Relaxed structures: CsCdF3

One point defect at a time was put into CsCdF3: F vacancy; Cd vacancy. The perfect cell has 35 atoms. Its lattice was held, and the atoms relaxed.

CsCdF3 (Pm-3m), relaxed in PBE (GPAW):
{"group": "Pm-3m", "cell": {"a": 4.547}, "sites": [["Cd", "1b", 0.5, 0.5, 0.5], ["Cs", "1a", 0, 0, 0], ["F", "3c", 0, 0.5, 0.5]]}

A neutral F vacancy in CsCdF3 (Pm-3m), 35-atom cell, relaxed in PBE (GPAW):
34
Lattice="4.5475 -4.5475 -4.5475 -4.5475 0 -9.0949 9.0949 4.5475 0" pbc="T T T"
Cd 2.309 -2.268 -11.364
F 4.564 -2.236 -11.366
F 6.943 0.013 -11.371
F 2.158 -2.27 -9.106
Cs 4.552 -0.008 -9.082
F 2.274 2.274 -9.095
F 6.945 2.279 -9.111
Cs 9.098 -0.053 -9.033
Cs 0 0.057 -9.038
F 4.542 -2.297 -6.881
F 4.566 2.251 -6.857
F 0.006 -2.251 -6.761
Cd 2.274 -2.274 -6.821
Cd 6.809 -2.279 -6.818
F -2.367 0.018 -6.821
F 2.271 0.006 -6.823
F 6.821 0 -6.821
F 11.371 -0.006 -6.82
Cd 2.297 2.282 -6.823
Cd 6.833 2.279 -6.824
Cs 9.09 0.008 -4.56
Cs 4.544 0.053 -4.609
F 2.279 2.275 -4.551
F 2.389 -2.278 -4.537
F 6.698 -2.279 -4.532
Cs 0 0 -4.547
F 6.816 2.273 -4.543
F 2.367 -0.018 -2.274
F 6.7 -0.013 -2.271
F 9.079 2.236 -2.276
Cd 6.798 2.265 -2.272
Cd 11.333 2.268 -2.278
F 4.529 2.297 -2.237
Cs 9.095 4.491 -0.057

A neutral Cd vacancy in CsCdF3 (Pm-3m), 35-atom cell, spin-polarized, relaxed in PBE (GPAW):
{"group": "R-3", "cell": {"a": 17.015, "c": 7.876}, "sites": [["Cd", "18f", 0.0489, 0.2438, 0.1568], ["Cs", "3a", 0, 0, 0], ["Cs", "18f", 0.0442, 0.2224, 0.6576], ["F", "9e", 0, 0.5, 0], ["F", "18f", 0.0221, 0.6212, 0.3354], ["F", "18f", 0.0259, 0.132, 0.3079], ["F", "18f", 0.0748, 0.8525, 0.9981]]}
